Relaxed structures: COS

Hydrostatic pressure was applied to COS. The atoms and the lattice relaxed at each pressure.

COS (R3m), relaxed in LDA (Quantum ESPRESSO):
{"group": "R3m", "cell": {"a": 5.744, "c": 5.63}, "sites": [["C", "3a", 0, 0, 0.0019], ["O", "3a", 0, 0, 0.209], ["S", "3a", 0, 0, 0.7262]]}

COS (R3m), at 1.5 GPa, relaxed in LDA (CP2K):
{"group": "R3m", "cell": {"a": 5.521, "c": 5.571}, "sites": [["C", "3a", 0, 0, 0.0017], ["O", "3a", 0, 0, 0.2118], ["S", "3a", 0, 0, 0.7237]]}

COS (R3m), at 3 GPa, relaxed in LDA (CP2K):
{"group": "R3m", "cell": {"a": 5.386, "c": 5.505}, "sites": [["C", "3a", 0, 0, 0.0018], ["O", "3a", 0, 0, 0.2144], ["S", "3a", 0, 0, 0.7209]]}

COS (R3m), at 4.5 GPa, relaxed in LDA (Quantum ESPRESSO):
{"group": "R3m", "cell": {"a": 5.272, "c": 5.428}, "sites": [["C", "3a", 0, 0, 0.0023], ["O", "3a", 0, 0, 0.2172], ["S", "3a", 0, 0, 0.7176]]}
